Relaxed structures: Hg2Zn4SeTe5

One point defect at a time was put into Hg2Zn4SeTe5: Te vacancy (site 1 of 5); Te vacancy (site 3 of 5); O interstitial. The perfect cell has 36 atoms. Its lattice was held, and the atoms relaxed.

Hg2Zn4SeTe5 (P3m1), relaxed in r2SCAN+D3(BJ):
{"group": "P3m1", "cell": {"a": 4.343, "c": 21.498}, "sites": [["Hg", "1b", "1/3", "2/3", 0.8281], ["Hg", "1c", "2/3", "1/3", 0.3388], ["Se", "1c", "2/3", "1/3", 0.7842], ["Te", "1b", "1/3", "2/3", 0.2831], ["Te", "1b", "1/3", "2/3", 0.6305], ["Te", "1b", "1/3", "2/3", 0.9584], ["Te", "1c", "2/3", "1/3", 0.121], ["Te", "1c", "2/3", "1/3", 0.468], ["Zn", "1b", "1/3", "2/3", 0.1611], ["Zn", "1b", "1/3", "2/3", 0.5078], ["Zn", "1c", "2/3", "1/3", 0.6707], ["Zn", "1c", "2/3", "1/3", 0.9983]]}

A neutral Te vacancy (site 1 of 5) in Hg2Zn4SeTe5 (P3m1), 36-atom cell, relaxed in r2SCAN:
35
Lattice="6.5538 -3.7838 0 -6.5538 -3.7838 0 0 0 -21.639" pbc="T T T"
Zn -4.369 -4.62 -21.22
Te 0.07 -5.158 -19.072
Zn -4.369 -3.344 -19.083
Te -2.255 -1.374 -19.072
Zn -0.528 -2.915 -17.905
Zn 4.897 -2.915 -17.905
Te -4.369 -2.662 -15.925
Te 0.129 -2.599 -15.454
Te 4.24 -2.599 -15.454
Hg 0.058 -5.256 -14.482
Hg -2.243 -1.472 -14.482
Hg -4.369 -4.669 -14.117
Te 0.027 -5.121 -11.61
Te -2.211 -1.338 -11.61
Te 2.185 -1.316 -11.426
Zn -0.066 -2.61 -10.685
Zn 4.435 -2.61 -10.685
Zn -4.369 -2.531 -10.597
Te -2.171 -6.28 -8.02
Te 2.185 -6.252 -7.951
Te -0.013 -2.496 -8.02
Zn -4.369 -5.018 -7.142
Zn -0.02 -4.99 -7.073
Zn 4.389 -4.99 -7.073
Se -4.369 -4.953 -4.684
Se -0.048 -4.93 -4.615
Se 4.417 -4.93 -4.615
Hg 2.185 -6.195 -3.795
Hg -2.24 -6.202 -3.59
Hg 0.055 -2.418 -3.59
Te 2.185 -6.057 -0.964
Te -2.287 -6.027 -0.765
Te 0.103 -2.243 -0.765
Zn -0.026 -4.828 -0.101
Zn 4.395 -4.828 -0.101

A neutral Te vacancy (site 1 of 5) in Hg2Zn4SeTe5 (P3m1), 36-atom cell, relaxed in PBEsol:
35
Lattice="6.5034 -3.7547 0 -6.5034 -3.7547 0 0 0 -21.4608" pbc="T T T"
Zn -4.336 -4.593 -21.03
Te 0.097 -5.122 -18.906
Zn -4.336 -3.355 -18.863
Te -2.264 -1.368 -18.906
Zn -0.513 -2.879 -17.766
Zn 4.849 -2.879 -17.766
Te -4.336 -2.626 -15.843
Te 0.137 -2.596 -15.313
Te 4.199 -2.596 -15.313
Hg 0.057 -5.24 -14.365
Hg -2.225 -1.485 -14.365
Hg -4.336 -4.656 -14.058
Te 0.031 -5.08 -11.525
Te -2.198 -1.325 -11.525
Te 2.168 -1.291 -11.359
Zn -0.057 -2.58 -10.615
Zn 4.393 -2.58 -10.615
Zn -4.336 -2.512 -10.512
Te -2.154 -6.227 -7.961
Te -0.013 -2.472 -7.961
Te 2.168 -6.198 -7.882
Zn -4.336 -4.977 -7.089
Zn -0.021 -4.947 -7.014
Zn 4.357 -4.947 -7.014
Se -4.336 -4.906 -4.638
Se -0.045 -4.884 -4.563
Se 4.381 -4.884 -4.563
Hg 2.168 -6.143 -3.749
Hg -2.22 -6.141 -3.562
Hg 0.052 -2.386 -3.562
Te 2.168 -6.021 -0.936
Te -2.276 -5.978 -0.75
Te 0.109 -2.223 -0.75
Zn -0.027 -4.79 -0.089
Zn 4.363 -4.79 -0.089

A neutral Te vacancy (site 1 of 5) in Hg2Zn4SeTe5 (P3m1), 36-atom cell, relaxed in r2SCAN+D3(BJ):
35
Lattice="6.5142 -3.7609 0 -6.5142 -3.7609 0 0 0 -21.4975" pbc="T T T"
Zn -4.343 -4.6 -20.998
Te 0.088 -5.118 -18.95
Te -2.26 -1.357 -18.95
Zn -4.343 -3.371 -18.834
Zn -0.498 -2.865 -17.821
Zn 4.84 -2.865 -17.821
Te -4.343 -2.642 -15.875
Te 0.161 -2.577 -15.371
Te 4.182 -2.577 -15.371
Hg 0.034 -5.226 -14.418
Hg -2.205 -1.465 -14.418
Hg -4.343 -4.6 -14.022
Te 0.03 -5.092 -11.559
Te -2.202 -1.331 -11.559
Te 2.171 -1.305 -11.352
Zn -0.072 -2.597 -10.63
Zn 4.415 -2.597 -10.63
Zn -4.343 -2.512 -10.529
Te -2.155 -6.244 -7.977
Te -0.017 -2.483 -7.977
Te 2.171 -6.21 -7.899
Zn -4.343 -4.991 -7.109
Zn -0.022 -4.96 -7.021
Zn 4.365 -4.96 -7.021
Se -4.343 -4.931 -4.663
Se -0.049 -4.904 -4.574
Se 4.392 -4.904 -4.574
Hg 2.171 -6.174 -3.753
Hg -2.232 -6.167 -3.549
Hg 0.061 -2.407 -3.549
Te 2.171 -6.05 -0.938
Te -2.284 -5.988 -0.74
Te 0.113 -2.227 -0.74
Zn -0.021 -4.803 -0.105
Zn 4.364 -4.803 -0.105

A neutral Te vacancy (site 3 of 5) in Hg2Zn4SeTe5 (P3m1), 36-atom cell, spin-polarized, relaxed in r2SCAN (doubtful: the cell, or its vacuum, may be too small for this result):
{"group": "P31m", "cell": {"a": 7.568, "c": 21.639}, "sites": [["Hg", "1a", 0, 0, 0.5516], ["Hg", "2b", "1/3", "2/3", 0.7039], ["Hg", "3c", 0, 0.3323, 0.1723], ["Se", "1a", 0, 0, 0.2197], ["Se", "2b", "1/3", "2/3", 0.2168], ["Te", "1a", 0, 0, 0.8834], ["Te", "2b", "1/3", "2/3", 0.5463], ["Te", "2b", "1/3", "2/3", 0.8778], ["Te", "3c", 0, 0.2807, 0.7145], ["Te", "3c", 0, 0.3347, 0.0427], ["Te", "3c", 0, 0.3359, 0.3722], ["Zn", "1a", 0, 0, 0.0043], ["Zn", "1a", 0, 0, 0.3318], ["Zn", "2b", "1/3", "2/3", 0.0004], ["Zn", "2b", "1/3", "2/3", 0.3282], ["Zn", "3c", 0, 0.3263, 0.8363], ["Zn", "3c", 0, 0.4111, 0.4888]]}

A neutral Te vacancy (site 3 of 5) in Hg2Zn4SeTe5 (P3m1), 36-atom cell, spin-polarized, relaxed in PBEsol (doubtful: the cell, or its vacuum, may be too small for this result):
{"group": "P31m", "cell": {"a": 7.509, "c": 21.461}, "sites": [["Hg", "1a", 0, 0, 0.5527], ["Hg", "2b", "1/3", "2/3", 0.7015], ["Hg", "3c", 0, 0.333, 0.1725], ["Se", "1a", 0, 0, 0.219], ["Se", "2b", "1/3", "2/3", 0.2171], ["Te", "1a", 0, 0, 0.8827], ["Te", "2b", "1/3", "2/3", 0.5489], ["Te", "2b", "1/3", "2/3", 0.8763], ["Te", "3c", 0, 0.276, 0.7129], ["Te", "3c", 0, 0.3352, 0.0424], ["Te", "3c", 0, 0.3353, 0.3732], ["Zn", "1a", 0, 0, 0.0041], ["Zn", "1a", 0, 0, 0.332], ["Zn", "2b", "1/3", "2/3", 0.3295], ["Zn", "2b", "1/3", "2/3", 0.9995], ["Zn", "3c", 0, 0.326, 0.835], ["Zn", "3c", 0, 0.4031, 0.4912]]}

A neutral Te vacancy (site 3 of 5) in Hg2Zn4SeTe5 (P3m1), 36-atom cell, spin-polarized, relaxed in r2SCAN+D3(BJ) (doubtful: the cell, or its vacuum, may be too small for this result):
{"group": "P31m", "cell": {"a": 7.522, "c": 21.498}, "sites": [["Hg", "1a", 0, 0, 0.5533], ["Hg", "2b", "1/3", "2/3", 0.7025], ["Hg", "3c", 0, 0.3329, 0.1723], ["Se", "1a", 0, 0, 0.2196], ["Se", "2b", "1/3", "2/3", 0.2174], ["Te", "1a", 0, 0, 0.883], ["Te", "2b", "1/3", "2/3", 0.5479], ["Te", "2b", "1/3", "2/3", 0.8766], ["Te", "3c", 0, 0.2783, 0.7129], ["Te", "3c", 0, 0.3349, 0.3732], ["Te", "3c", 0, 0.3352, 0.0423], ["Zn", "1a", 0, 0, 0.0041], ["Zn", "1a", 0, 0, 0.332], ["Zn", "2b", "1/3", "2/3", 0.3293], ["Zn", "2b", "1/3", "2/3", 0.9996], ["Zn", "3c", 0, 0.3257, 0.8351], ["Zn", "3c", 0, 0.4047, 0.4907]]}

A neutral O interstitial in Hg2Zn4SeTe5 (P3m1), 36-atom cell, relaxed in r2SCAN:
37
Lattice="6.5538 -3.7838 0 -6.5538 -3.7838 0 0 0 -21.639" pbc="T T T"
O 1.637 -1.678 -20.321
Te 4.49 -4.955 -19.099
Te 0.083 -4.913 -19.097
Te -4.323 -4.985 -18.561
Zn -2.001 -6.261 -18.151
Zn 2.271 -6.11 -18.213
Zn -0.052 -2.501 -17.972
Te 2.181 -6.301 -15.556
Te 4.407 -2.588 -15.509
Te -0.072 -2.6 -15.371
Hg 2.188 -1.295 -14.414
Hg -0.001 -5.155 -14.237
Hg 4.299 -5.082 -14.232
Te -4.362 -5.046 -11.594
Te 0.008 -5.06 -11.479
Te 4.363 -5.046 -11.476
Zn -2.208 -6.292 -10.671
Zn -4.365 -2.56 -10.665
Zn 0.028 -2.513 -10.683
Te -4.371 -2.546 -8.039
Te 0.009 -2.522 -8.041
Te 4.352 -2.519 -8.042
Zn -0.001 -5.058 -7.215
Zn 4.36 -5.047 -7.215
Zn 2.187 -1.264 -7.136
Se 0.013 -5.088 -4.78
Se 4.327 -5.02 -4.78
Se 2.164 -1.273 -4.701
Hg -0.099 -2.577 -3.9
Hg -2.173 -6.295 -3.798
Hg -4.358 -2.532 -3.771
Te -0.016 -2.504 -1.132
Te -2.092 -6.265 -0.992
Te 2.241 -6.218 -0.96
Zn -4.339 -5.01 -0.41
Zn 0.055 -4.94 -0.143
Zn -2.089 -1.212 -0.147

A neutral O interstitial in Hg2Zn4SeTe5 (P3m1), 36-atom cell, relaxed in PBEsol:
37
Lattice="6.5034 -3.7547 0 -6.5034 -3.7547 0 0 0 -21.4608" pbc="T T T"
O 1.591 -1.676 -20.14
Te 4.455 -4.881 -18.948
Te 0.078 -4.84 -18.945
Te -4.302 -4.912 -18.381
Zn 2.253 -6.025 -18.083
Zn -1.987 -6.175 -18.004
Zn -0.068 -2.453 -17.825
Te 4.367 -2.611 -15.38
Te -4.344 -2.534 -15.441
Te -0.073 -2.62 -15.24
Hg 2.172 -1.325 -14.297
Hg -0.006 -5.165 -14.122
Hg -2.241 -1.341 -14.116
Te 2.171 -1.255 -11.504
Te 0.006 -5.025 -11.385
Te 4.325 -5.01 -11.38
Zn -4.334 -2.544 -10.577
Zn 0.025 -2.495 -10.599
Zn 4.308 -2.489 -10.586
Te -4.337 -2.532 -7.97
Te 0.01 -2.507 -7.975
Te 4.319 -2.504 -7.974
Zn 0 -5.022 -7.157
Zn -2.175 -1.258 -7.156
Zn 2.17 -1.259 -7.076
Se 0.015 -5.042 -4.732
Se 4.3 -4.981 -4.731
Se 2.151 -1.259 -4.651
Hg -0.083 -2.548 -3.868
Hg -2.154 -6.246 -3.777
Hg -4.324 -2.505 -3.749
Te 0.001 -2.47 -1.115
Te -2.066 -6.204 -0.988
Te 2.234 -6.159 -0.954
Zn -4.289 -4.957 -0.389
Zn 4.439 -4.945 -0.153
Zn 0.064 -4.894 -0.15

A neutral O interstitial in Hg2Zn4SeTe5 (P3m1), 36-atom cell, relaxed in r2SCAN+D3(BJ):
37
Lattice="6.5142 -3.7609 0 -6.5142 -3.7609 0 0 0 -21.4975" pbc="T T T"
O 1.593 -1.672 -20.183
Te 0.096 -4.877 -18.975
Te 4.479 -4.926 -18.978
Te -4.288 -4.952 -18.438
Zn -1.976 -6.219 -18.051
Zn 2.271 -6.069 -18.105
Zn -0.042 -2.485 -17.849
Te 2.163 -6.257 -15.463
Te 4.379 -2.574 -15.423
Te -0.08 -2.586 -15.265
Hg 2.174 -1.284 -14.329
Hg -0.009 -5.131 -14.137
Hg 4.262 -5.045 -14.133
Te -4.334 -5.012 -11.525
Te 0.01 -5.026 -11.398
Te 4.338 -5.01 -11.395
Zn -2.196 -6.248 -10.602
Zn -4.336 -2.545 -10.596
Zn 0.032 -2.492 -10.615
Te -4.345 -2.533 -7.986
Te 0.009 -2.506 -7.987
Te 4.323 -2.503 -7.988
Zn -0.002 -5.029 -7.172
Zn 4.331 -5.016 -7.172
Zn 2.173 -1.256 -7.086
Se 0.012 -5.069 -4.748
Se 4.292 -4.986 -4.748
Se 2.149 -1.267 -4.663
Hg -0.107 -2.567 -3.896
Hg -2.165 -6.257 -3.756
Hg -4.332 -2.519 -3.731
Te -0.016 -2.493 -1.14
Te -2.078 -6.228 -0.969
Te 2.231 -6.184 -0.94
Zn -4.32 -4.988 -0.407
Zn 0.059 -4.907 -0.14
Zn -2.067 -1.212 -0.144
